Computed properties of Na3TaS4 (I-43m)

Na3TaS4 was modelled from Na3SbS4 (I-43m) by replacing Sb by Ta.

How was it computed?
r2SCAN: meta-GGA DFT (VASP), gave the structure
HSE06@PBE: hybrid DFT (GPAW), at the r2SCAN geometry
PET-OMat-S: machine-learned potential, relaxed for itself
revTPSS: meta-GGA DFT (VASP), relaxed for itself

Computing times, on virtual CPUs of a shared server
Method | k-points | One run
r2SCAN (VASP) | 5×5×5 | not given
r2SCAN (GPAW) | 5×5×5 | 3.9 min on 2 CPUs
revTPSS (VASP) | 5×5×5 | not given
HSE06@PBE (GPAW) | 3×3×3 | 90 s on 2 CPUs
PET-OMat-S | n/a | under 1 s on 1 CPU
One run is the wall time to compute the 8-atom cell from scratch, at fixed geometry with those k-points, plus any analysis of its bands, orbitals and charges, which differs between methods.

A machine-learned potential finds that this structure, once disturbed, distorts and gains at least 6 meV per atom. The HSE06@PBE k-mesh misses a band edge, which was reached by a step of 0.47 eV along the r2SCAN bands. The formation energy's elemental references include the S8 molecule.

Where are the atoms?
data_Na3TaS4
_symmetry_space_group_name_H-M 'I-43m'
_symmetry_Int_Tables_number 217
_cell_length_a 7.144
_cell_length_b 7.144
_cell_length_c 7.144
_cell_angle_alpha 90
_cell_angle_beta 90
_cell_angle_gamma 90
loop_
_atom_site_label
_atom_site_fract_x
_atom_site_fract_y
_atom_site_fract_z
Na1 0 0 0.5
S1 0.3155 0.3155 0.3155
Ta1 0 0 0

What is known of its stability?
At 0 K, PET-OMat-S finds it unstable against strain.

What does the calculation predict?
Property | r2SCAN | HSE06@PBE | PET-OMat-S | revTPSS
Band gap (eV) | 2.54 | 3.28 | n/a | 2.29
Formation energy (eV/atom) | −1.328 | n/a | −1.125 | −1.134
Volume per atom (Å³) | 22.78 | n/a | 23.49 | 22.75
Harmonic-mean electron mass (m_e) | 1.260 | n/a | n/a | 1.241
Harmonic-mean hole mass (m_e) | 0.86 | n/a | n/a | 0.85

In r2SCAN the gap is direct; the valence edge is mainly S p; the conduction edge is mainly Ta d.